Relaxed structures: Sr2ZrRuO6

In Sr2ZrRuO6 at 2 GPa, every Ru atom was replaced by Nb, Sn, Hf or Pb. Each began in the structure of Sr2ZrRuO6, and the atoms and the lattice relaxed at 2 GPa within its symmetry.

Sr2ZrRuO6 (Amm2), at 2 GPa, spin-polarized, relaxed in PBEsol (VASP):
{"group": "Amm2", "cell": {"a": 8.046, "b": 5.662, "c": 5.644}, "sites": [["O", "4c", 0.2563, 0, 0.5087], ["O", "4d", 0, 0.2352, 0.237], ["O", "4e", 0.5, 0.2489, 0.2586], ["Ru", "2b", 0.5, 0, 0.5101], ["Sr", "4c", 0.2594, 0, 0.0161], ["Zr", "2a", 0, 0, 0.5069]]}

Sr2ZrNbO6 (Amm2), at 2 GPa, relaxed in PBEsol (VASP):
{"group": "Amm2", "cell": {"a": 8.125, "b": 5.743, "c": 5.743}, "sites": [["Nb", "2b", 0.5, 0, 0.5062], ["O", "4c", 0.2554, 0, 0.5057], ["O", "4d", 0, 0.2489, 0.2542], ["O", "4e", 0.5, 0.25, 0.2561], ["Sr", "4c", 0.2527, 0, 0.007], ["Zr", "2a", 0, 0, 0.5058]]}

Sr2ZrPbO6 (Amm2), at 2 GPa, relaxed in PBEsol (VASP):
{"group": "Amm2", "cell": {"a": 8.299, "b": 5.893, "c": 5.925}, "sites": [["O", "4c", 0.2446, 0, 0.4923], ["O", "4d", 0, 0.2399, 0.2467], ["O", "4e", 0.5, 0.2238, 0.2266], ["Pb", "2b", 0.5, 0, 0.5101], ["Sr", "4c", 0.2458, 0, 0.049], ["Zr", "2a", 0, 0, 0.5187]]}
